Crystal record: BeHg3Te2S2 (Amm2)

BeHg3Te2S2 was modelled from BeHg3Te4 (Amm2; itself made from HgTe by substitution) by replacing 50% of the Te by S in an ordered pattern.

Structure relaxed by r2SCAN in the program VASP. Also run on that structure: the hybrid HSE06 (VASP). Relaxed separately: PBEsol (VASP) and the machine-learned potential PET-OMat-S.

Computing times, on virtual CPUs of a shared Intel Xeon server
Method | k-points | One run
r2SCAN (VASP) | 6×4×4 | not given
r2SCAN (GPAW) | 6×4×4 | 5.7 min on 8 CPUs
PBEsol (VASP) | 6×4×4 | not given
r2SCAN+D3(BJ) (VASP) | 6×4×4 | not given
mBEEF (VASP) | 6×4×4 | not given
r2SCAN50 (VASP) | 3×2×2 | not given
HSE06 (VASP) | 3×2×2 | not given
PET-OMat-S | n/a | under 1 s on 1 CPU
One run is the wall time to compute the 8-atom cell from scratch, at fixed geometry with those k-points, plus any analysis of its bands, orbitals and charges, which differs between methods.

A machine-learned potential finds that this structure, once disturbed, distorts and gains at least 40 meV per atom. Spin-orbit coupling is left out of the properties listed below, though the crystal holds Hg and Te. The formation energy's elemental references include the S8 molecule.

The crystal is orthorhombic (Amm2). Its primitive cell in fractional coordinates:
a, b, c = 4.191, 7.411, 7.411 Å; α, β, γ = 71.12°, 90°, 90°
Be 0.5 0.9883 0.9883
Te 0.5 0.8829 0.339
Te 0.5 0.339 0.8829
S 0 0.8981 0.8981
S 0 0.3698 0.3698
Hg 0 0.5259 0.0052
Hg 0.5 0.4908 0.4908
Hg 0 0.0052 0.5259

Be has 2 S at 2.36 and 2 Te at 2.46 Å; Hg has 2 S at 2.55 to 2.61 and 2 Te at 2.76 to 2.82 Å.

Method | Band gap (eV) | Formation energy (eV/atom) | Volume per atom (Å³)
r2SCAN | 0.03 | −0.226 | 27.23
HSE06 | 0.52 | n/a | n/a
PBEsol | 0.00 | −0.176 | 26.54
PET-OMat-S | n/a | −0.163 | 27.97

The r2SCAN gap is so narrow that the bands may be crossed or inverted. In GPAW, r2SCAN gives a band gap of 0.12 eV and a formation energy of −0.266 eV/atom. r2SCAN50 typically makes a semiconductor's gap 2.2 eV too wide. The hybrid r2SCAN50 in the program VASP disagrees on the band gap, giving 2.81 eV.

At 0 K, PBEsol finds a vibration that is very soft or unstable.